Relaxed structures: Hf2GeSiO8

One point defect at a time was put into Hf2GeSiO8: O vacancy (next to 1 Si); Hf vacancy (site 2 of 2); O interstitial. The perfect cell has 24 atoms. Its lattice was held, and the atoms relaxed.

A neutral O vacancy (next to 1 Si) in Hf2GeSiO8 (I-4), 24-atom cell, relaxed in PBEsol (VASP):
23
Lattice="-2.3896 -2.3896 5.2023 2.3896 2.3896 5.2023 -4.7792 4.7792 0" pbc="T T T"
O -1.603 1.224 1.786
O -3.185 3.573 1.774
Hf -4.821 2.45 2.588
Si -2.529 0.104 2.731
O -1.185 -0.783 3.417
O -1.143 3.991 3.41
O -3.579 5.573 3.434
O -3.692 3.156 4.319
O -1.044 1.591 4.353
Ge -2.378 2.37 5.215
Hf -0.014 4.724 5.24
Hf -4.778 4.772 5.195
O -3.206 1.033 6.011
O -3.181 5.831 6.027
O -1.568 -1.084 6.051
O -1.602 3.708 6.082
O -0.819 1.205 6.991
O -3.981 3.6 6.966
Hf -2.381 -0.015 7.78
Si -4.767 2.386 7.801
O -1.307 0.816 9.544
O -3.399 3.953 9.538
Ge -4.754 4.765 10.378

A neutral Hf vacancy (site 2 of 2) in Hf2GeSiO8 (I-4), 24-atom cell, relaxed in PBEsol (VASP):
23
Lattice="-2.3896 -2.3896 5.2023 2.3896 2.3896 5.2023 -4.7792 4.7792 0" pbc="T T T"
O -1.64 1.059 1.559
O -3.151 3.477 1.843
Hf -4.779 2.39 2.621
O -1.191 -0.8 3.414
O -3.589 0.8 3.414
O -1.247 4.189 3.603
O -3.532 5.369 3.603
O -1.182 1.553 4.256
O -3.766 3.199 4.382
Hf -4.677 -0.058 5.214
Hf -0.102 0.058 5.214
Ge -2.358 2.407 5.216
Ge 2.358 2.372 5.216
O -1.441 -1.256 6.09
O -3.338 1.256 6.09
O -1.617 3.774 6.068
O -3.162 5.785 6.068
O -0.749 1.331 6.762
O -4.018 3.692 7.045
Si -4.779 2.39 7.742
Si 0 2.39 7.788
O -1.208 0.836 9.459
O -3.403 3.97 9.585

A neutral O interstitial in Hf2GeSiO8 (I-4), 24-atom cell, relaxed in PBEsol (VASP):
25
Lattice="-2.3896 -2.3896 5.2023 2.3896 2.3896 5.2023 -4.7792 4.7792 0" pbc="T T T"
Hf -2.354 2.358 0.075
O -3.4 3.525 1.672
O -1.584 1.184 1.762
Hf -0.063 2.448 2.636
O -1.777 3.884 3.252
O -1.189 -0.807 3.451
O -3.42 0.91 3.494
O -3.747 5.617 3.451
O -1.046 1.677 4.378
O -3.857 3.179 4.381
Ge -2.474 2.392 5.134
Hf -0.066 0.02 5.191
Ge -2.409 7.053 5.234
O -1.626 3.665 6.048
O -3.188 1.035 6.056
O -3.291 5.783 6.062
O -1.506 -1.261 6.208
O -0.806 1.15 6.998
O -4.059 3.62 6.953
Si -5.2 2.556 7.49
Si 0.012 2.363 7.798
Hf -2.466 4.659 7.821
O -2.82 1.998 8.443
O -1.231 0.816 9.601
O -3.485 3.912 9.565
